Relaxed structures: ScBC

One point defect at a time was put into ScBC: B vacancy; C interstitial. The perfect cell has 24 atoms. Its lattice was held, and the atoms relaxed.

ScBC (P63/mmc), relaxed in r2SCAN (VASP):
{"group": "P6_3/mmc", "cell": {"a": 2.913, "c": 7.339}, "sites": [["B", "2c", "1/3", "2/3", 0.25], ["C", "2d", "1/3", "2/3", 0.75], ["Sc", "2a", 0, 0, 0]]}

ScBC (P63/mmc), relaxed in PBEsol (VASP):
{"group": "P6_3/mmc", "cell": {"a": 2.902, "c": 7.207}, "sites": [["B", "2c", "1/3", "2/3", 0.25], ["C", "2d", "1/3", "2/3", 0.75], ["Sc", "2a", 0, 0, 0]]}

A neutral B vacancy in ScBC (P63/mmc), 24-atom cell, relaxed in r2SCAN (VASP):
{"group": "P-6m2", "cell": {"a": 5.826, "c": 7.339}, "sites": [["B", "1d", "1/3", "2/3", 0.5], ["B", "3j", 0.5055, 0.0111, 0], ["B", "3k", 0.3333, "1/6", 0.5], ["C", "1b", 0, 0, 0.5], ["C", "1c", "1/3", "2/3", 0], ["C", "3j", 0.347, 0.1735, 0], ["C", "3k", 0.5004, 0.0007, 0.5], ["Sc", "2i", "2/3", "1/3", 0.242], ["Sc", "6n", 0.1655, 0.331, 0.2378]]}

A neutral B vacancy in ScBC (P63/mmc), 24-atom cell, relaxed in PBEsol (VASP):
{"group": "P-6m2", "cell": {"a": 5.804, "c": 7.207}, "sites": [["B", "1d", "1/3", "2/3", 0.5], ["B", "3j", 0.5046, 0.0092, 0], ["B", "3k", 0.3333, 0.1667, 0.5], ["C", "1b", 0, 0, 0.5], ["C", "1c", "1/3", "2/3", 0], ["C", "3j", 0.3465, 0.1733, 0], ["C", "3k", 0.5003, 0.0006, 0.5], ["Sc", "2i", "2/3", "1/3", 0.2425], ["Sc", "6n", 0.1653, 0.3306, 0.2387]]}

A neutral C interstitial in ScBC (P63/mmc), 24-atom cell, relaxed in r2SCAN (VASP):
{"group": "P-6m2", "cell": {"a": 5.826, "c": 7.339}, "sites": [["B", "1b", 0, 0, 0.5], ["B", "1e", "2/3", "1/3", 0], ["B", "3j", 0.1623, 0.3247, 0], ["B", "3k", 0.0023, 0.5011, 0.5], ["C", "1f", "2/3", "1/3", 0.5], ["C", "2g", 0, 0, 0.0968], ["C", "3j", 0.5016, 0.0033, 0], ["C", "3k", 0.1655, 0.3311, 0.5], ["Sc", "2h", "1/3", "2/3", 0.258], ["Sc", "6n", 0.3433, 0.1717, 0.2677]]}

A neutral C interstitial in ScBC (P63/mmc), 24-atom cell, relaxed in PBEsol (VASP):
25
Lattice="5.8044 0 0 -2.9022 5.0268 0 0 0 7.2071" pbc="T T T"
C 0.04 1.671 1.134
B 1.448 0.858 1.841
B 4.435 0.858 1.842
C 2.941 1.688 1.842
B 0.039 3.298 1.842
B 2.941 3.347 1.842
C -1.427 4.176 1.842
C 1.505 4.176 1.842
C 0.038 1.671 2.55
Sc 0.039 5.022 3.692
Sc -1.457 2.535 3.77
Sc 1.535 2.535 3.77
Sc -2.863 4.971 3.77
C 1.483 0.837 5.445
C 4.399 0.837 5.446
B 0.039 1.671 5.446
B 2.941 1.658 5.446
C 0.039 3.339 5.446
C 2.941 3.347 5.446
B -1.401 4.191 5.445
B 1.478 4.191 5.446
Sc -1.457 2.535 7.121
Sc 1.535 2.535 7.121
Sc -2.863 4.971 7.121
Sc 0.039 5.022 7.199
